CuNbS3 (C2/m)

This crystal was modelled from CuNbO3 (C2/m) by replacing O by S.

Method
We optimised the atoms and lattice with plane-wave r2SCAN in VASP, keeping the symmetry. We then ran the hybrid HSE06 (VASP) on the result. For comparison we relaxed it with PBEsol (VASP) and the machine-learned potential MACE-MPA-0.

Computing times, on virtual CPUs of a shared Intel Xeon server
Method | k-points | One run
r2SCAN (VASP) | 4×4×4 | 9 min on 16 CPUs
PBEsol (VASP) | 4×4×4 | 4.9 min on 8 CPUs
HSE06 (VASP) | 2×2×2 | 10 min on 16 CPUs
MACE-MPA-0 | n/a | under 1 s on 1 CPU
One run is the wall time to compute the 20-atom cell from scratch, at fixed geometry with those k-points, plus any analysis of its bands, orbitals and charges, which differs between methods.

An atom moved by 1.0 Å as the cell relaxed, so its bonds may not be those that it was built with. The cell's proportions changed by 38% as it relaxed. A machine-learned potential finds that this structure, once disturbed, distorts and gains at least 21 meV per atom. The formation energy's elemental references include the S8 molecule.

Structure
Monoclinic, C2/m (No. 12), with a = 11.869 Å, b = 10.529 Å, c = 6.689 Å, β = 100.0°
S 4i (0.1181, 0, 0.401), 4i (0.3646, 0, 0.086), 8j (0.3641, 0.3311, 0.173), 8j (0.1193, 0.3333, 0.374)
Cu 4g (0, 0.1350, 0), 4i (0.1761, 0, 0.106)
Nb 4h (0, 0.1969, 1/2), 4i (0.7267, 0, 0.232)

Properties
Property | r2SCAN | HSE06 | PBEsol | MACE-MPA-0
Band gap (eV) | 0.24 | 0.71 | 0.00 | n/a
Formation energy (eV/atom) | −0.689 | n/a | −0.562 | −0.511
Volume per atom (Å³) | 20.58 | n/a | 19.59 | 20.45

Stability
At 0 K, MACE-MPA-0 finds it unstable, with imaginary vibration at the zone centre (down to 36i cm⁻¹).